Gd4GeSb7 (P1)

The starting structure is that of Zr4GeSb7 (Pm), with Zr replaced by Gd.

Method
VASP relaxed the atoms and the lattice in PBE+U, with PBE PAW potentials (Ge_d, Sb, Gd), a 520 eV cutoff, Gaussian smearing of 0.1 eV, U = 6 eV on Gd f and 4×3×3 k-points along the computed cell's own vectors. The spins are collinear and spin–orbit coupling is left out, so no moment has an orbital part. An atom's moment is the part within a sphere round it, so the atoms' moments needn't add up to the cell's. In a test, a search of spin orders like the one below ended with antiparallel spins for three in four known antiferromagnets, and with parallel ones for seven in eight ferromagnets.

Computing times, on virtual CPUs of a shared Intel Xeon server
Method | k-points | Work | Runs | Total CPU time
PBE+U (VASP) | 4×3×3 | 1 cell of 24 atoms, relaxed | 9 | 46 h
A total includes any relaxation, mostly from another method's geometry, and further runs for band edges, spin states, other properties or references, whose cells and meshes can differ.

The relaxed crystal lies within 0.1 Å of the higher symmetry Pm. In a test of crystals so near a higher symmetry, about one in twenty had stopped over 1 meV per atom short of its minimum. The PBE+U formation energy is against the pure elements, each relaxed by the same method, and has no fitted corrections. In a test on known compounds, such values lay typically 0.05 eV per atom from measured enthalpies, and over 0.18 in one case of ten. It doesn't show whether the crystal is stable against other compounds.

Structure
The crystal is triclinic (P1). Its 24-atom cell in extended XYZ format, in Å:
24
Lattice="7.4672 0.0051 -0.1851 0.0058 8.3572 0.0038 -0.3388 0.0046 10.6595" pbc="T T T"
Ge 2.565 0.009 4.608
Ge 2.568 4.188 4.61
Sb 2.576 0.011 8.77
Sb 6.284 0.016 6.994
Sb 4.552 2.089 1.719
Sb 0.915 2.085 3.554
Sb 6.548 0.006 0.45
Sb 4.445 2.085 5.775
Sb 0.586 2.094 10.04
Sb 2.578 4.19 8.772
Sb 6.286 4.194 6.996
Sb 4.555 6.267 1.721
Sb 0.918 6.264 3.555
Sb 6.551 4.185 0.451
Sb 4.448 6.263 5.776
Sb 0.589 6.273 10.042
Gd 5.854 8.357 3.686
Gd 2.223 8.358 1.475
Gd 1.325 2.098 6.751
Gd 4.92 2.1 9.039
Gd 5.851 4.179 3.684
Gd 2.22 4.179 1.473
Gd 1.328 6.276 6.753
Gd 4.923 6.279 9.041

Spin moments in μB, in the same order of atoms:
PBE+U: 0.00 0.00 0.00 0.00 0.00 0.00 0.00 0.00 0.00 0.00 0.00 0.00 0.00 0.00 0.00 0.00 6.93 −6.92 6.93 −6.92 −6.93 6.92 −6.93 6.92

Results
Net spin moment of the 24-atom cell: PBE+U gives 0.00 μB
Formation energy: PBE+U gives −0.699 eV/atom
Volume: PBE+U gives 27.70 Å³ per atom

In PBE+U the state given has antiparallel spins that cancel, and no gap or one of under 0.1 eV. Its spins started with sizes of 7 μB on Gd. The cell was doubled to hold this order. The crystal was first relaxed from a start with parallel spins, and two other patterns of signs were then tried at that geometry. The lower lay 3 meV per atom of Gd below the first state, so it was relaxed in its turn and is the one given. The first had parallel spins, with a net moment of 57.26 μB for this cell. So small a difference leaves the true order open. The relaxation kept the symmetry of the atoms and their starting spins. Any distortions of under 0.02 Å were then averaged out. The crystal started in the space group Pm and ended in P1. That change may belong to this one state at 0 K, and need not be seen in a sample.